KAc2OsSe6 (Fm-3m)

KAc2OsSe6 was derived from NaAc2FeO6 (Fm-3m) by replacing O by Se, then replacing Fe by Os, then replacing Na by K.

How was it computed?
Structure relaxed by r2SCAN in our DFT code. Also run on that structure: the hybrid HSE06 (our DFT code).

Computing times, on virtual CPUs of a shared AMD EPYC server
Method | k-points | One run
r2SCAN (our DFT code) | 5×5×5 | 84 s on 1 CPU
r2SCAN (VASP) | 5×5×5 | not given
r2SCAN+SOC (VASP) | 5×5×5 | not given
TPSS (VASP) | 5×5×5 | not given
HSE06 (our DFT code) | 5×5×5 | 2.1 min on 16 CPUs
One run is the wall time to compute the 10-atom cell from scratch, at fixed geometry with those k-points, plus any analysis of its bands, orbitals and charges, which differs between methods.

A machine-learned potential finds that this structure, once disturbed, distorts and gains at least 321 meV per atom. r2SCAN tends to overstate a metal's moments. HSE06 tends to make a metal's bands too wide and its moments too large, so a GGA is often nearer to measurement. The density of states is a broadened average over interpolated bands, and can be 20% or more from the value at the Fermi level itself. The spins were started parallel, and another order may lie lower. A review of the runs doubts the spin moment per atom and density of states from BEEF-vdW (VASP), as the run may have ended in a false, metastable or unconverged electronic or spin state.

Where are the atoms?
The crystal is cubic (Fm-3m). Its primitive cell in JSON:
{"lattice_angstrom": [[0.0, 5.2033, 5.2033], [5.2033, 0.0, 5.2033], [5.2033, 5.2033, 0.0]], "species": ["Se", "Se", "Se", "Se", "Se", "Se", "K", "Os", "Ac", "Ac"], "fractional": [[0.7344, 0.2656, 0.2656], [0.2656, 0.7344, 0.7344], [0.2656, 0.7344, 0.2656], [0.7344, 0.2656, 0.7344], [0.2656, 0.2656, 0.7344], [0.7344, 0.7344, 0.2656], [0.0, 0.0, 0.0], [0.5, 0.5, 0.5], [0.25, 0.25, 0.25], [0.75, 0.75, 0.75]]}

What is known of its stability?
At 0 K, LDA in our DFT code finds it unstable, with imaginary vibration at the zone centre (down to 90i cm⁻¹).

What does the calculation predict?
Property | Method and value
Formation energy (eV/atom) | r2SCAN gives −0.989
Spin moment per atom (μB) | r2SCAN gives 0.30, HSE06 gives 0.30
Volume per atom (Å³) | r2SCAN gives 28.17
Density of states at E_F (states/eV per atom) | r2SCAN gives 0.32, HSE06 gives 0.13

It has no band gap in r2SCAN, and the states at the Fermi level are mainly Se p and Os d. It has none in HSE06 either. BEEF-vdW in the program VASP disagrees on the density of states at E_F, giving 1.11 states/eV per atom. All-electron WC in the program FLEUR disagrees on the density of states at E_F, giving 1.01 states/eV per atom.